Relaxed structures: Sn2Si5C6Ge

The amount of B in Sn2Si5C6Ge was varied, by putting it in place of one C atom (site 6 of 6) in cells of 42 and 14 atoms. In each cell the atoms and the lattice relaxed.

Sn2Si5C6Ge (R3m), relaxed in HSE06 (our DFT code):
{"group": "R3m", "cell": {"a": 3.285, "c": 58.534}, "sites": [["C", "3a", 0, 0, 0.1486], ["C", "3a", 0, 0, 0.2845], ["C", "3a", 0, 0, 0.5761], ["C", "3a", 0, 0, 0.7122], ["C", "3a", 0, 0, 0.8573], ["C", "3a", 0, 0, 0.9931], ["Ge", "3a", 0, 0, 0.4317], ["Si", "3a", 0, 0, 0.1812], ["Si", "3a", 0, 0, 0.3166], ["Si", "3a", 0, 0, 0.4726], ["Si", "3a", 0, 0, 0.6076], ["Si", "3a", 0, 0, 0.7434], ["Sn", "3a", 0, 0, 0.0304], ["Sn", "3a", 0, 0, 0.8948]]}

Sn2Si5C6Ge (R3m), relaxed in LDA (CP2K):
{"group": "R3m", "cell": {"a": 3.252, "c": 57.987}, "sites": [["C", "3a", 0, 0, 0.0068], ["C", "3a", 0, 0, 0.1425], ["C", "3a", 0, 0, 0.2881], ["C", "3a", 0, 0, 0.4241], ["C", "3a", 0, 0, 0.7156], ["C", "3a", 0, 0, 0.8514], ["Ge", "3a", 0, 0, 0.5683], ["Si", "3a", 0, 0, 0.2568], ["Si", "3a", 0, 0, 0.3924], ["Si", "3a", 0, 0, 0.5273], ["Si", "3a", 0, 0, 0.6834], ["Si", "3a", 0, 0, 0.8186], ["Sn", "3a", 0, 0, 0.105], ["Sn", "3a", 0, 0, 0.9696]]}

B substituting for C (site 6 of 6) in Sn2Si5C6Ge (R3m), 5.56% B, relaxed in r2SCAN (our DFT code):
42
Lattice="0 -5.7507 0 -4.9803 2.8754 0 1.6601 -0.9584 -19.5217" pbc="T T T"
C -3.32 -3.816 -19.164
C -0.016 -3.843 -19.164
C -1.644 -0.968 -19.164
Si -3.32 0 -18.56
Si -1.66 -2.875 -18.536
Si 0 0 -18.536
C -1.66 -2.875 -16.656
C 0 0 -16.656
B -3.32 0 -16.635
Si -1.633 -4.776 -16.078
Si -3.32 -1.949 -16.078
Si -0.027 -1.901 -16.078
C -1.639 -4.78 -14.187
C -3.32 -1.941 -14.187
C -0.021 -1.905 -14.187
Sn 0.013 -3.826 -13.38
Sn -1.673 -0.951 -13.38
Sn -3.32 1.902 -13.38
C 0.005 -3.831 -11.125
C -1.665 -0.956 -11.125
C -3.32 1.911 -11.125
Si -1.661 -2.876 -10.603
Si -3.32 0 -10.595
Si 0 0 -10.603
C 0 -5.75 -8.672
C -1.661 -2.876 -8.672
C -3.32 0 -8.666
Si -3.32 -1.917 -8.122
Si 0 -1.917 -8.126
Si -1.66 0.959 -8.122
Ge -1.659 -4.792 -5.734
Ge -3.32 -1.918 -5.734
Ge -0.001 -1.916 -5.746
Si 0.001 -3.828 -4.524
Si -1.656 -0.961 -4.524
Si -3.325 1.913 -4.524
C 0 -3.826 -2.707
C -1.653 -0.962 -2.707
C -3.327 1.913 -2.707
Sn 0 -5.742 -1.805
Sn -1.668 -2.88 -1.805
Sn -3.312 -0.004 -1.804

B substituting for C (site 6 of 6) in Sn2Si5C6Ge (R3m), 5.56% B, relaxed in PBEsol (our DFT code):
42
Lattice="0.0001 -5.7305 0.0002 -4.9629 2.8653 -0.0004 1.6532 -0.9545 -19.5304" pbc="T T T"
C -3.309 -3.803 -19.162
C -0.015 -3.828 -19.162
C -1.64 -0.963 -19.161
Si -3.309 0 -18.564
Si -1.655 -2.865 -18.54
Si -0.001 0 -18.54
C -1.655 -2.865 -16.658
C -0.001 0.001 -16.658
B -3.309 0.001 -16.636
Si -1.625 -4.757 -16.084
Si -3.309 -1.945 -16.084
Si -0.031 -1.892 -16.084
C -1.634 -4.763 -14.195
C -3.309 -1.934 -14.195
C -0.022 -1.897 -14.195
Sn 0.012 -3.812 -13.379
Sn -1.668 -0.947 -13.379
Sn -3.31 1.896 -13.379
C 0.004 -3.817 -11.135
C -1.66 -0.952 -11.135
C -3.31 1.905 -11.135
Si -0.001 -5.729 -10.617
Si -1.656 -2.865 -10.618
Si -3.309 0 -10.61
C -0.001 -5.729 -8.687
C -1.656 -2.865 -8.687
C -3.309 0 -8.68
Si -0.001 -1.909 -8.155
Si -3.31 -1.91 -8.15
Si -1.655 0.956 -8.15
Ge -1.653 -4.775 -5.755
Ge -3.308 -1.912 -5.755
Ge -0.001 -1.909 -5.77
Si 0.001 -3.813 -4.514
Si -1.649 -0.958 -4.514
Si -3.314 1.905 -4.514
C 0.001 -3.812 -2.695
C -1.647 -0.959 -2.695
C -3.316 1.905 -2.695
Sn 0 -5.721 -1.79
Sn -1.662 -2.87 -1.79
Sn -3.3 -0.005 -1.79

B substituting for C (site 6 of 6) in Sn2Si5C6Ge (R3m), 5.56% B, relaxed in HSE06 (our DFT code):
42
Lattice="0 -5.734 0 -4.9658 2.867 0 1.6553 -0.9557 -19.4872" pbc="T T T"
C -3.311 -3.804 -19.13
C -0.016 -3.832 -19.13
C -1.639 -0.965 -19.129
Si -1.655 -2.867 -18.499
Si -3.311 0 -18.524
Si 0 0 -18.499
C -1.655 -2.867 -16.622
B -3.311 0 -16.602
C 0 0 -16.622
Si -1.626 -4.762 -16.047
Si -3.311 -1.945 -16.047
Si -0.029 -1.895 -16.047
C -1.634 -4.766 -14.156
C -3.311 -1.936 -14.156
C -0.021 -1.899 -14.156
Sn 0.013 -3.815 -13.36
Sn -1.668 -0.948 -13.36
Sn -3.311 1.896 -13.36
C 0.005 -3.82 -11.115
C -1.66 -0.953 -11.115
C -3.311 1.905 -11.115
Si -1.656 -2.867 -10.594
Si -3.31 0 -10.586
Si 0 0 -10.594
C -1.656 -2.867 -8.665
C -3.31 0 -8.659
C 0 0.001 -8.665
Si -3.311 -1.912 -8.122
Si 0 -1.911 -8.127
Si -1.655 0.956 -8.122
Ge -1.654 -4.778 -5.73
Ge -3.311 -1.912 -5.73
Ge -0.001 -1.911 -5.741
Si 0.001 -3.817 -4.503
Si -1.651 -0.958 -4.503
Si -3.315 1.908 -4.503
C 0 -3.815 -2.688
C -1.649 -0.959 -2.688
C -3.317 1.907 -2.688
Sn 0 -5.725 -1.793
Sn -1.663 -2.871 -1.793
Sn -3.303 -0.004 -1.793

B substituting for C (site 6 of 6) in Sn2Si5C6Ge (R3m), 5.56% B, relaxed in LDA (CP2K):
42
Lattice="0 -5.6775 0 -4.9169 2.8388 -0.0001 1.6387 -0.9461 -19.2924" pbc="T T T"
C -3.278 -3.767 -18.947
C -0.016 -3.794 -18.947
C -1.624 -0.955 -18.947
Si -1.639 -2.839 -18.323
Si -3.278 0 -18.346
Si 0 0 -18.323
C -1.639 -2.839 -16.455
C 0 0 -16.455
B -3.278 0 -16.437
Si -1.611 -4.715 -15.883
Si -3.278 -1.925 -15.883
Si -0.029 -1.876 -15.883
C -1.62 -4.72 -14.004
C -3.278 -1.915 -14.004
C -0.02 -1.881 -14.004
Sn 0.011 -3.778 -13.228
Sn -1.65 -0.94 -13.228
Sn -3.278 1.88 -13.228
C 0.005 -3.782 -11.013
C -1.644 -0.943 -11.013
C -3.278 1.887 -11.014
Si -1.64 -2.839 -10.492
Si -3.278 0 -10.485
Si 0 0.001 -10.492
C 0 -5.677 -8.577
C -1.64 -2.839 -8.577
C -3.278 0 -8.571
Si -3.278 -1.893 -8.04
Si -0.001 -1.892 -8.045
Si -1.639 0.947 -8.04
Ge -1.638 -4.731 -5.667
Ge -3.278 -1.894 -5.667
Ge -0.001 -1.892 -5.681
Si 0.001 -3.778 -4.455
Si -1.634 -0.949 -4.455
Si -3.283 1.888 -4.455
C 0 -3.777 -2.649
C -1.632 -0.95 -2.649
C -3.284 1.888 -2.649
Sn 0 -5.669 -1.78
Sn -1.647 -2.843 -1.78
Sn -3.27 -0.005 -1.779

B substituting for C (site 6 of 6) in Sn2Si5C6Ge (R3m), 16.7% B, relaxed in r2SCAN (our DFT code):
14
Lattice="-3.3343 0 0 1.6671 -2.8876 0 1.6671 0.9625 19.766" pbc="T T T"
C 0 0 0.266
Si 0 -1.925 0.898
B 0 -1.925 2.887
Si -1.667 -0.963 3.598
C -1.667 -0.963 5.486
Sn 0 0 6.295
C 0 0 8.551
Si 0 -1.925 9.075
C 0 -1.925 11.004
Si 1.667 -0.963 11.548
Ge 1.667 -0.963 13.935
Si 0 0 15.154
C 0 0 16.965
Sn 0 -1.925 17.874

B substituting for C (site 6 of 6) in Sn2Si5C6Ge (R3m), 16.7% B, relaxed in PBEsol (our DFT code):
14
Lattice="-3.3156 0 0 1.6578 -2.8714 0 1.6578 0.9571 19.8114" pbc="T T T"
C 0 0 0.285
Si 0 -1.914 0.913
B 0 -1.914 2.9
Si -1.658 -0.957 3.612
C -1.658 -0.957 5.495
Sn 0 0 6.319
C 0 0 8.561
Si 0 -1.914 9.08
C 0 -1.914 11.011
Si 1.658 -0.957 11.532
Ge 1.658 -0.957 13.934
Si 0 0 15.213
C 0 0 17.023
Sn 0 -1.914 17.942

B substituting for C (site 6 of 6) in Sn2Si5C6Ge (R3m), 16.7% B, relaxed in HSE06 (our DFT code):
14
Lattice="-3.3248 0 0 1.6624 -2.8794 0 1.6624 0.9598 19.7355" pbc="T T T"
C 0 0 0.264
Si 0 -1.92 0.898
B 0 -1.92 2.884
Si -1.662 -0.96 3.599
C -1.662 -0.96 5.487
Sn 0 0 6.281
C 0 0 8.53
Si 0 -1.92 9.052
C 0 -1.92 10.979
Si 1.662 -0.96 11.517
Ge 1.662 -0.96 13.909
Si 0 0 15.143
C 0 0 16.951
Sn 0 -1.92 17.853

B substituting for C (site 6 of 6) in Sn2Si5C6Ge (R3m), 16.7% B, relaxed in LDA (CP2K):
14
Lattice="-3.2875 0 0 1.6438 -2.8471 0 1.6438 0.949 19.5549" pbc="T T T"
C 0 0 0.256
Si 0 -1.898 0.886
B 0 -1.898 2.858
Si -1.644 -0.949 3.572
C -1.644 -0.949 5.444
Sn 0 0 6.227
C 0 0 8.439
Si 0 -1.898 8.962
C 0 -1.898 10.877
Si 1.644 -0.949 11.402
Ge 1.644 -0.949 13.778
Si 0 0 15.013
C 0 0 16.813
Sn 0 -1.898 17.691
